Orthorhombic La4PdPt3P2As2O4 from first principles

This crystal was modelled from La2Pd2PAsO2 (P4mm) by replacing 75% of the Pd by Pt in an ordered pattern.

How was it computed?
Structure relaxed by r2SCAN in the program VASP. Also run on that structure: the hybrid HSE06 (VASP). Relaxed separately: PBEsol (VASP).

Computing times, on virtual CPUs of a shared Intel Xeon server
Method | k-points | One run
r2SCAN (VASP) | 6×6×6 | not given
PBEsol (VASP) | 6×6×6 | not given
MS-B86bl (VASP) | 6×6×6 | not given
HSE06 (VASP) | 6×6×6 | not given
PBEsol+DMFT (w2dynamics) | 6×6×6 | 14 min on 8 CPUs
One run is the wall time to compute the 16-atom cell from scratch, at fixed geometry with those k-points, plus any analysis of its bands, orbitals and charges, which differs between methods. HSE06 (VASP) takes its exact exchange from every second k-point along each axis. DMFT's k-points and times are for primitive cells, which can have fewer atoms, and one run covers its bands and all the iterations of its loop.

A machine-learned potential finds that this structure, once disturbed, distorts and gains at least 12 meV per atom. The formation energy's elemental references include orthorhombic P. HSE06 tends to make a metal's bands too wide and its moments too large, so a GGA is often nearer to measurement. The density of states is a broadened average over interpolated bands, and can be 20% or more from the value at the Fermi level itself.

What does the calculation predict?
Property | r2SCAN | HSE06 | PBEsol
Formation energy (eV/atom) | −2.115 | n/a | −1.965
Volume per atom (Å³) | 18.39 | n/a | 17.77
Density of states within 0.4 eV of E_F (states/eV per atom) | 0.36 | 0.26 | 0.41

It has no band gap in r2SCAN. It has none in HSE06 either. Dynamical mean-field theory (PBEsol+DMFT in w2dynamics; U = 5.2 eV and J = 0.7 eV on Pd d; a static U of 2 eV on As p and 8 eV on O p and 2 eV on P p; no 4f states) describes the paramagnet at 600 K. Such results depend on U and J, and some true Mott insulators stay metals. The paramagnet is a Fermi liquid. It has a mass enhancement of 1.0 and no large unscreened d moment.

What is known of its stability?
At 0 K, the machine-learned potential MACE-MPA-0 finds no imaginary vibration in a supercell of 64 atoms.

Where are the atoms?
The crystal is orthorhombic (Fmm2). Its primitive cell in POSCAR format:
La4PdPt3P2As2O4
1.0
-4.2324 4.219 0
-4.2324 -4.219 0
4.2324 0 8.2373
O P As Pt Pd La
4 2 2 3 1 4
Direct
0.8199 0.8199 0.1399
0.3199 0.3199 0.1399
0.318 0.818 0.136
0.8219 0.3219 0.1437
0.3998 0.8998 0.7851
0.8853 0.3853 0.7851
0.2409 0.2444 0.4853
0.7444 0.7409 0.4853
0.0753 0.0753 0.6506
0.5753 0.5753 0.6506
0.5714 0.0714 0.6429
0.0786 0.5786 0.6572
0.9972 0.0025 0.9997
0.5025 0.4972 0.9997
0.1414 0.6414 0.2785
0.6371 0.1371 0.2785